Computed properties of WTiSi2C4 (P3m1)

WTiSi2C4 was modelled from WTiSi2C4 (P3m1; itself made from SiC by substitution) by rearranging the Si and Ti atoms into a pattern of space group P3m1.

The geometry is from r2SCAN (VASP, 520 eV cutoff) under symmetry constraints. Single-point runs followed with the hybrid HSE06 (VASP). Values from PBEsol (Quantum ESPRESSO) follow a separate relaxation.

Computing times, on virtual CPUs of a shared Intel Xeon server
Method | k-points | One run
r2SCAN (VASP) | 12×12×2 | not given
r2SCAN (GPAW) | 12×12×2 | 4.7 min on 8 CPUs
PBEsol (Quantum ESPRESSO) | 12×12×2 | not given
MS-B86bl (VASP) | 12×12×2 | not given
rSCAN (VASP) | 12×12×2 | not given
HSE06 (VASP) | 12×12×2 | not given
PBEsol+DMFT (w2dynamics) | 12×12×2 | not given
One run is the wall time to compute the 16-atom cell from scratch, at fixed geometry with those k-points, plus any analysis of its bands, orbitals and charges, which differs between methods. HSE06 (VASP) takes its exact exchange from every second k-point along each axis. DMFT's k-points and times are for primitive cells, which can have fewer atoms, and one run covers its bands and all the iterations of its loop.

The formation energy's elemental references include diamond-cubic C. HSE06 tends to make a metal's bands too wide and its moments too large, so a GGA is often nearer to measurement. The density of states is a broadened average over interpolated bands, and can be 20% or more from the value at the Fermi level itself. A review of the runs doubts the density of states, as the average over energy may be far from the value at the Fermi level itself, and can even change the other way.

Property | r2SCAN | HSE06 | PBEsol
Formation energy (eV/atom) | −0.020 | n/a | 0.070
Volume per atom (Å³) | 11.66 | n/a | 11.53
Density of states within 0.4 eV of E_F (states/eV per atom) | 0.30 | 0.23 | 0.33

It has no band gap in r2SCAN, and the states at the Fermi level are mainly W d and Ti d. It has none in HSE06 either. Dynamical mean-field theory (PBEsol+DMFT in w2dynamics; U = 3.7 eV and J = 0.57 eV on Ti d) describes the paramagnet at 600 K. Such results depend on U and J. The paramagnet is a Fermi liquid. It has a mass enhancement of 1.0 and no large unscreened d moment.

At 0 K, the machine-learned potential PET-OMAD-S finds no imaginary vibration in a supercell of 64 atoms. In r2SCAN another ordering, of space group P3m1, lies 41 meV/atom lower.

The crystal is trigonal (P3m1). Its primitive cell in extended XYZ format, in Å:
16
Lattice="3.1509 0 0 -1.5755 2.7288 0 0 0 21.6954" pbc="T T T"
C 0 0 8.11
C 0 0 18.906
C 1.575 0.91 2.712
C 1.575 0.91 13.5
C 0 1.819 5.199
C 0 1.819 16.401
C 0 1.819 0.222
C 0 1.819 11.022
Si 1.575 0.91 4.668
Si 0 1.819 18.289
Si 0 1.819 2.16
Si 0 1.819 12.96
Ti 1.575 0.91 15.608
Ti 0 1.819 7.325
W 0 0 10.087
W 0 0 21.012